Relaxed structures: MgNbPt2

One point defect at a time was put into MgNbPt2: Nb-on-Mg antisite; Nb vacancy; H interstitial. The perfect cell has 32 atoms. Its lattice was held, and the atoms relaxed.

A neutral Nb-on-Mg antisite in MgNbPt2 (P4/mmm), 32-atom cell, relaxed in r2SCAN:
{"group": "I4/mmm", "cell": {"a": 8.142, "c": 15.275}, "sites": [["Mg", "2b", 0, 0, 0.5], ["Mg", "4c", 0, 0.5, 0], ["Mg", "8h", 0.2452, 0.2452, 0.5], ["Nb", "2a", 0, 0, 0], ["Nb", "4d", 0, 0.5, 0.25], ["Nb", "4e", 0, 0, 0.2528], ["Nb", "8f", 0.25, 0.25, 0.25], ["Pt", "16n", 0, 0.2471, 0.1212], ["Pt", "16n", 0, 0.2517, 0.377]]}

A neutral Nb-on-Mg antisite in MgNbPt2 (P4/mmm), 32-atom cell, relaxed in PBEsol:
{"group": "I4/mmm", "cell": {"a": 8.086, "c": 15.294}, "sites": [["Mg", "2b", 0, 0, 0.5], ["Mg", "4c", 0, 0.5, 0], ["Mg", "8h", 0.2456, 0.2456, 0.5], ["Nb", "2a", 0, 0, 0], ["Nb", "4d", 0, 0.5, 0.25], ["Nb", "4e", 0, 0, 0.2529], ["Nb", "8f", 0.25, 0.25, 0.25], ["Pt", "16n", 0, 0.2468, 0.1224], ["Pt", "16n", 0, 0.2518, 0.3759]]}

A neutral Nb vacancy in MgNbPt2 (P4/mmm), 32-atom cell, relaxed in r2SCAN:
{"group": "I4/mmm", "cell": {"a": 8.142, "c": 15.275}, "sites": [["Mg", "4d", 0, 0.5, 0.25], ["Mg", "4e", 0, 0, 0.2517], ["Mg", "8f", 0.25, 0.25, 0.25], ["Nb", "2b", 0, 0, 0.5], ["Nb", "4c", 0, 0.5, 0], ["Nb", "8h", 0.2452, 0.2452, 0], ["Pt", "16n", 0, 0.2459, 0.1259], ["Pt", "16n", 0, 0.2504, 0.3747]]}

A neutral Nb vacancy in MgNbPt2 (P4/mmm), 32-atom cell, relaxed in PBEsol:
{"group": "I4/mmm", "cell": {"a": 8.086, "c": 15.294}, "sites": [["Mg", "4d", 0, 0.5, 0.25], ["Mg", "4e", 0, 0, 0.2517], ["Mg", "8f", 0.25, 0.25, 0.25], ["Nb", "2b", 0, 0, 0.5], ["Nb", "4c", 0, 0.5, 0], ["Nb", "8h", 0.2455, 0.2455, 0], ["Pt", "16n", 0, 0.2455, 0.1248], ["Pt", "16n", 0, 0.2505, 0.3757]]}

A neutral H interstitial in MgNbPt2 (P4/mmm), 32-atom cell, relaxed in r2SCAN:
{"group": "I4/mmm", "cell": {"a": 8.142, "c": 15.275}, "sites": [["H", "2a", 0, 0, 0], ["Mg", "16n", 0, 0.25, 0.2503], ["Nb", "8i", 0, 0.254, 0], ["Nb", "8j", 0, 0.2498, 0.5], ["Pt", "4e", 0, 0, 0.1313], ["Pt", "4e", 0, 0, 0.3732], ["Pt", "8g", 0, 0.5, 0.1278], ["Pt", "16m", 0.25, 0.25, 0.3725]]}

A neutral H interstitial in MgNbPt2 (P4/mmm), 32-atom cell, relaxed in PBEsol:
{"group": "I4/mmm", "cell": {"a": 8.086, "c": 15.294}, "sites": [["H", "2a", 0, 0, 0], ["Mg", "16n", 0, 0.25, 0.2503], ["Nb", "8i", 0, 0.2542, 0], ["Nb", "8j", 0, 0.2496, 0.5], ["Pt", "4e", 0, 0, 0.1299], ["Pt", "4e", 0, 0, 0.3744], ["Pt", "8g", 0, 0.5, 0.1265], ["Pt", "16m", 0.25, 0.25, 0.3737]]}
